Relaxed structures: Ni2PAs

Films of Ni2PAs with (010) faces were cut to different thicknesses. Each has the bulk's composition, and bare surfaces. Indices refer to the conventional cell of the ordered crystal (C2/m). The in-plane lattice was held at the bulk's, and all atoms relaxed.

The (010) surface of Ni2PAs (C2/m), 3.5 Å film, relaxed in PBEsol:
16
Lattice="9.8262 -0.0008 0 -0.0743 6.0573 0 0 0 14.7452" pbc="T T F"
P 3.764 1.513 6.195
P 5.988 4.544 6.195
As 8.383 1.513 6.401
As 1.369 4.544 6.401
Ni 4.913 0 7.23
Ni 4.876 3.028 7.258
Ni 2.457 0.291 7.392
Ni 2.419 2.737 7.354
Ni 7.333 3.32 7.354
Ni 7.295 5.765 7.392
Ni 0 0 7.488
Ni -0.037 3.029 7.515
As 6.319 1.515 8.344
As 3.433 4.542 8.344
P 1.112 1.516 8.55
P 8.64 4.541 8.55

The (010) surface of Ni2PAs (C2/m), 5.2 Å film, relaxed in PBEsol:
24
Lattice="9.8262 -0.0008 0 -0.0743 6.0573 0 0 0 16.4904" pbc="T T F"
P 3.808 1.089 6.52
As 8.395 1.131 6.461
As 1.357 4.926 6.461
P 5.944 4.967 6.52
Ni 4.876 3.028 6.652
Ni 2.401 2.767 6.849
Ni -0.037 3.029 6.754
Ni 7.351 3.29 6.849
Ni 0 0 8.245
Ni 4.913 0 8.245
Ni 2.485 0.283 8.245
P 1.007 1.9 8.245
As 6.151 1.928 8.245
As 3.601 4.128 8.245
P 8.745 4.157 8.245
Ni 7.267 5.774 8.245
Ni 2.401 2.767 9.641
Ni 7.351 3.29 9.641
Ni -0.037 3.029 9.736
Ni 4.876 3.028 9.839
P 3.808 1.089 9.971
As 8.395 1.131 10.03
As 1.357 4.926 10.03
P 5.944 4.967 9.971

The (010) surface of Ni2PAs (C2/m), 7.0 Å film, relaxed in PBEsol:
32
Lattice="9.8262 -0.0008 0 -0.0743 6.0573 0 0 0 18.2356" pbc="T T F"
As 8.088 1.52 6.165
As 1.664 4.536 6.165
P 4.155 0.955 6.685
Ni 4.876 3.028 6.747
P 5.597 5.102 6.685
Ni 2.425 2.422 6.799
Ni 7.327 3.635 6.799
Ni -0.037 3.029 6.853
Ni 0 0 7.065
Ni 2.446 0.065 7.855
Ni 7.306 5.992 7.855
P 0.963 1.647 8.157
P 8.789 4.409 8.157
As 6.312 2.032 8.255
As 3.44 4.024 8.255
Ni 4.913 0 8.632
Ni -0.037 3.029 9.604
As 8.39 0.995 9.98
As 1.362 5.061 9.98
P 3.913 1.381 10.079
P 5.839 4.676 10.079
Ni 2.43 2.964 10.381
Ni 7.322 3.093 10.381
Ni 4.876 3.028 11.17
Ni 4.913 0 11.383
Ni 2.451 0.607 11.437
Ni 7.301 5.45 11.437
Ni 0 0 11.488
P 0.721 2.074 11.551
P 9.031 3.983 11.551
As 6.614 1.507 12.07
As 3.138 4.549 12.07

The (010) surface of Ni2PAs (C2/m), 8.7 Å film, relaxed in PBEsol:
40
Lattice="9.8262 -0.0008 0 -0.0743 6.0573 0 0 0 19.9808" pbc="T T F"
As 8.286 1.322 6.382
As 1.465 4.734 6.382
P 4.075 1 6.638
P 5.677 5.056 6.638
Ni 4.876 3.028 6.722
Ni 2.425 2.588 6.839
Ni 7.327 3.468 6.839
Ni -0.037 3.029 6.909
Ni 2.5 0.207 8.039
Ni 7.252 5.85 8.039
Ni 0 0 8.177
As 6.225 1.96 8.222
As 3.527 4.096 8.222
P 1.087 1.915 8.346
P 8.665 4.141 8.346
Ni 4.913 0 8.637
As 8.499 0.914 9.99
P 3.506 1.056 9.99
Ni 2.359 2.923 9.99
Ni -0.037 3.029 9.99
Ni 4.876 3.028 9.99
Ni 7.393 3.134 9.99
P 6.246 5.001 9.99
As 1.253 5.142 9.99
Ni 4.913 0 11.343
P 1.087 1.915 11.635
P 8.665 4.141 11.635
Ni 0 0 11.804
As 6.225 1.96 11.759
As 3.527 4.096 11.759
Ni 2.5 0.207 11.942
Ni 7.252 5.85 11.942
Ni 2.425 2.588 13.141
Ni -0.037 3.029 13.072
Ni 7.327 3.468 13.141
P 4.075 1 13.343
Ni 4.876 3.028 13.259
P 5.677 5.056 13.343
As 8.286 1.322 13.599
As 1.465 4.734 13.599
